Relaxed structures: HfTiTa2Si8

In HfTiTa2Si8, every Ta atom was replaced by Nb or Mo. Each began in the structure of HfTiTa2Si8, and the atoms and the lattice relaxed within its symmetry.

HfTiNb2Si8 (P2), relaxed in PBEsol (VASP):
{"group": "P2", "cell": {"a": 4.843, "b": 8.339, "c": 4.954, "beta": 119.12}, "sites": [["Hf", "1a", 0, 0.5, 0], ["Nb", "1b", 0, 0.2499, 0.5], ["Nb", "1c", 0.5, 0.9986, 0], ["Si", "1a", 0, 0.1535, 0], ["Si", "1a", 0, 0.84, 0], ["Si", "1b", 0, 0.596, 0.5], ["Si", "1b", 0, 0.9059, 0.5], ["Si", "1c", 0.5, 0.3415, 0], ["Si", "1c", 0.5, 0.6633, 0], ["Si", "1d", 0.5, 0.0912, 0.5], ["Si", "1d", 0.5, 0.4087, 0.5], ["Ti", "1d", 0.5, 0.7514, 0.5]]}

HfTiNb2Si8 (P2), relaxed in rev-vdW-DF2 (CP2K):
{"group": "P2", "cell": {"a": 4.897, "b": 8.461, "c": 4.989, "beta": 119.28}, "sites": [["Hf", "1a", 0, 0.5003, 0], ["Nb", "1b", 0, 0.2498, 0.5], ["Nb", "1c", 0.5, 0.9986, 0], ["Si", "1a", 0, 0.1525, 0], ["Si", "1a", 0, 0.8408, 0], ["Si", "1b", 0, 0.597, 0.5], ["Si", "1b", 0, 0.9046, 0.5], ["Si", "1c", 0.5, 0.3428, 0], ["Si", "1c", 0.5, 0.6626, 0], ["Si", "1d", 0.5, 0.0922, 0.5], ["Si", "1d", 0.5, 0.4075, 0.5], ["Ti", "1d", 0.5, 0.7512, 0.5]]}

HfTiMo2Si8 (P2), relaxed in PBEsol (VASP):
{"group": "P2", "cell": {"a": 4.715, "b": 8.271, "c": 4.903, "beta": 118.55}, "sites": [["Hf", "1a", 0, 0.5013, 0], ["Mo", "1b", 0, 0.2462, 0.5], ["Mo", "1c", 0.5, 0.0003, 0], ["Si", "1a", 0, 0.1533, 0], ["Si", "1a", 0, 0.8426, 0], ["Si", "1b", 0, 0.5986, 0.5], ["Si", "1b", 0, 0.9071, 0.5], ["Si", "1c", 0.5, 0.3406, 0], ["Si", "1c", 0.5, 0.6651, 0], ["Si", "1d", 0.5, 0.0905, 0.5], ["Si", "1d", 0.5, 0.4042, 0.5], ["Ti", "1d", 0.5, 0.7503, 0.5]]}

HfTiMo2Si8 (P2), relaxed in rev-vdW-DF2 (CP2K):
{"group": "P2", "cell": {"a": 4.76, "b": 8.435, "c": 4.922, "beta": 118.77}, "sites": [["Hf", "1a", 0, 0.5019, 0], ["Mo", "1b", 0, 0.2454, 0.5], ["Mo", "1c", 0.5, 0.0002, 0], ["Si", "1a", 0, 0.1515, 0], ["Si", "1a", 0, 0.8437, 0], ["Si", "1b", 0, 0.6008, 0.5], ["Si", "1b", 0, 0.9047, 0.5], ["Si", "1c", 0.5, 0.3435, 0], ["Si", "1c", 0.5, 0.6637, 0], ["Si", "1d", 0.5, 0.0923, 0.5], ["Si", "1d", 0.5, 0.402, 0.5], ["Ti", "1d", 0.5, 0.7503, 0.5]]}
